Relaxed structures: BiVO4

Biaxial strain was applied to BiVO4 in the (001) plane. Positive strain is tensile. Indices refer to the conventional cell of the ordered crystal (P4/nbm). The atoms and the rest of the lattice relaxed, so that the only stress is the imposed one.

BiVO4 (P4/nbm), -2% biaxial strain in the (001) plane, relaxed in PBEsol:
{"group": "P4/nbm", "origin": 2, "cell": {"a": 5.474, "c": 4.892}, "sites": [["Bi", "2a", 0.25, 0.25, 0], ["O", "8m", 0.0797, 0.5797, 0.27], ["V", "2d", 0.25, 0.75, 0.5]]}

BiVO4 (P4/nbm), -1% biaxial strain in the (001) plane, relaxed in PBEsol:
{"group": "P4/nbm", "origin": 2, "cell": {"a": 5.53, "c": 4.844}, "sites": [["Bi", "2a", 0.25, 0.25, 0], ["O", "8m", 0.0808, 0.5808, 0.269], ["V", "2d", 0.25, 0.75, 0.5]]}

BiVO4 (P4/nbm), +1% biaxial strain in the (001) plane, relaxed in PBEsol:
{"group": "P4/nbm", "origin": 2, "cell": {"a": 5.642, "c": 4.749}, "sites": [["Bi", "2a", 0.25, 0.25, 0], ["O", "8m", 0.083, 0.583, 0.2671], ["V", "2d", 0.25, 0.75, 0.5]]}

BiVO4 (P4/nbm), +2% biaxial strain in the (001) plane, relaxed in PBEsol:
{"group": "P4/nbm", "origin": 2, "cell": {"a": 5.698, "c": 4.703}, "sites": [["Bi", "2a", 0.25, 0.25, 0], ["O", "8m", 0.0841, 0.5841, 0.2662], ["V", "2d", 0.25, 0.75, 0.5]]}

BiVO4 (P4/nbm), +2% biaxial strain in the (001) plane, other dimensions held, relaxed in PBEsol:
{"group": "P4/nbm", "origin": 2, "cell": {"a": 5.698, "c": 4.796}, "sites": [["Bi", "2a", 0.25, 0.25, 0], ["O", "8m", 0.0844, 0.5844, 0.2683], ["V", "2d", 0.25, 0.75, 0.5]]}
